Relaxed structures: Li2MgTl

Films of Li2MgTl with (110) faces were cut to different thicknesses. Each has the bulk's composition, and bare surfaces. The in-plane lattice was held at the bulk's, and all atoms relaxed.

Li2MgTl (Fm-3m), relaxed in PBEsol (Quantum ESPRESSO):
{"group": "Fm-3m", "cell": {"a": 6.66}, "sites": [["Li", "8c", 0.25, 0.25, 0.25], ["Mg", "4a", 0, 0, 0], ["Tl", "4b", 0, 0, 0.5]]}

The (110) surface of Li2MgTl (Fm-3m), 4.7 Å film, relaxed in PBEsol (Quantum ESPRESSO):
8
Lattice="4.7112 0 0 0 6.6626 0 0 0 15.3573" pbc="T T F"
Li 0 1.586 6.003
Li 0 5.077 6.003
Tl 2.356 0 6.757
Mg 2.356 3.331 6.788
Mg 0 0 8.57
Tl 0 3.331 8.6
Li 2.356 1.745 9.355
Li 2.356 4.917 9.355

The (110) surface of Li2MgTl (Fm-3m), 7.1 Å film, relaxed in PBEsol (Quantum ESPRESSO):
12
Lattice="4.7112 0 0 0 6.6626 0 0 0 17.7146" pbc="T T F"
Li 0 1.534 6.29
Li 0 5.128 6.29
Tl 2.356 0 6.636
Mg 2.356 3.331 6.574
Mg 0 0 8.857
Li 2.356 1.713 8.857
Tl 0 3.331 8.857
Li 2.356 4.949 8.857
Tl 2.356 0 11.078
Mg 2.356 3.331 11.141
Li 0 1.534 11.424
Li 0 5.128 11.424

The (110) surface of Li2MgTl (Fm-3m), 9.4 Å film, relaxed in PBEsol (Quantum ESPRESSO):
16
Lattice="4.7112 0 0 0 6.6626 0 0 0 20.072" pbc="T T F"
Li 0 1.563 5.871
Li 0 5.099 5.871
Tl 2.356 0 6.527
Mg 2.356 3.331 6.603
Mg 0 0 8.41
Tl 0 3.331 8.473
Li 2.356 1.651 9.106
Li 2.356 5.011 9.106
Li 0 1.68 10.966
Li 0 4.982 10.966
Tl 2.356 0 11.599
Mg 2.356 3.331 11.662
Mg 0 0 13.469
Tl 0 3.331 13.545
Li 2.356 1.768 14.201
Li 2.356 4.894 14.201
